Relaxed structures: GeSiO4

Films of GeSiO4 with (010) faces were cut to different thicknesses. Each has the bulk's composition, and bare surfaces. Indices refer to the conventional cell of the ordered crystal (Cc). The in-plane lattice was held at the bulk's, and all atoms relaxed.

The (010) surface of GeSiO4 (Cc), 8.9 Å film, relaxed in PBE (Quantum ESPRESSO):
24
Lattice="8.4994 0.0003 0 -0.1573 5.116 0 0 0 20.9525" pbc="T T F"
O 3.052 3.349 6.453
O 0.109 3.312 7.251
O 6.677 1.317 7.417
Si 7.189 2.813 7.638
Ge 1.97 2.987 7.649
O 6.058 3.763 8.24
O 1.695 1.363 8.387
Ge 5.912 0.336 8.714
O 4.235 0.687 8.816
O 2.04 3.975 9.192
Si 2.67 0.407 9.258
O 6.877 0.834 10.08
O 2.627 0.834 10.873
Si 6.92 0.407 11.694
O 6.29 3.975 11.761
O -0.015 0.686 12.137
Ge 1.662 0.336 12.239
O 5.945 1.363 12.565
O 1.809 3.763 12.713
Si 2.94 2.813 13.314
Ge 6.22 2.988 13.304
O 2.427 1.317 13.535
O 4.358 3.312 13.702
O 7.302 3.349 14.499

The (010) surface of GeSiO4 (Cc), 13.3 Å film, relaxed in PBE (Quantum ESPRESSO):
36
Lattice="8.4994 0.0003 0 -0.1573 5.116 0 0 0 25.3873" pbc="T T F"
O 3.121 3.255 6.467
O 0.152 3.279 7.191
O 6.71 1.303 7.393
Si 7.236 2.797 7.606
Ge 2.008 2.948 7.652
O 6.126 3.747 8.247
O 1.692 1.344 8.42
Ge 5.912 0.322 8.664
O 4.233 0.64 8.722
O 2.04 3.954 9.172
Si 2.687 0.378 9.263
O 6.824 0.847 10.064
O 2.742 0.786 10.867
Si 7.036 0.451 11.652
O 6.525 3.979 11.794
O 0.068 0.836 12.022
Ge 1.755 0.426 12.261
O 6.017 1.307 12.601
O 1.689 3.865 12.786
Ge 5.926 2.984 13.127
O 4.239 3.394 13.365
O 2.354 1.42 13.593
Si 2.708 3.009 13.736
O 6.914 3.345 14.52
O 2.495 3.404 15.323
Si 6.858 2.937 16.124
O 6.368 1.396 16.215
Ge 1.584 2.88 16.724
O -0.095 3.198 16.665
O 5.863 3.902 16.967
O 1.955 1.189 17.14
Ge 6.336 0.39 17.736
Si 3.065 0.239 17.781
O 2.381 3.861 17.995
O 4.48 0.721 18.197
O 7.449 0.698 18.92
